Relaxed structures: Co2Ge

In Co2Ge, every Co atom was replaced by Ni, Pd or Pt. Each began in the structure of Co2Ge, and the atoms and the lattice relaxed within its symmetry.

Co2Ge (P63/mmc), unstable to distortion according to a learned potential, relaxed in PBEsol (VASP):
{"group": "P6_3/mmc", "cell": {"a": 3.948, "c": 4.93}, "sites": [["Co", "2a", 0, 0, 0], ["Co", "2d", "1/3", "2/3", 0.75], ["Ge", "2c", "1/3", "2/3", 0.25]]}

Pd2Ge (P63/mmc), unstable to distortion according to a learned potential, relaxed in PBEsol (VASP):
{"group": "P6_3/mmc", "cell": {"a": 4.265, "c": 5.567}, "sites": [["Ge", "2c", "1/3", "2/3", 0.25], ["Pd", "2a", 0, 0, 0], ["Pd", "2d", "1/3", "2/3", 0.75]]}

Pt2Ge (P63/mmc), unstable to distortion according to a learned potential, relaxed in PBEsol (VASP):
{"group": "P6_3/mmc", "cell": {"a": 4.199, "c": 6.014}, "sites": [["Ge", "2c", "1/3", "2/3", 0.25], ["Pt", "2a", 0, 0, 0], ["Pt", "2d", "1/3", "2/3", 0.75]]}

Pt2Ge (P63/mmc), held on the lattice of Co2Ge, relaxed in PBEsol (VASP):
{"group": "P6_3/mmc", "cell": {"a": 3.948, "c": 4.931}, "sites": [["Ge", "2c", "1/3", "2/3", 0.25], ["Pt", "2a", 0, 0, 0], ["Pt", "2d", "1/3", "2/3", 0.75]]}
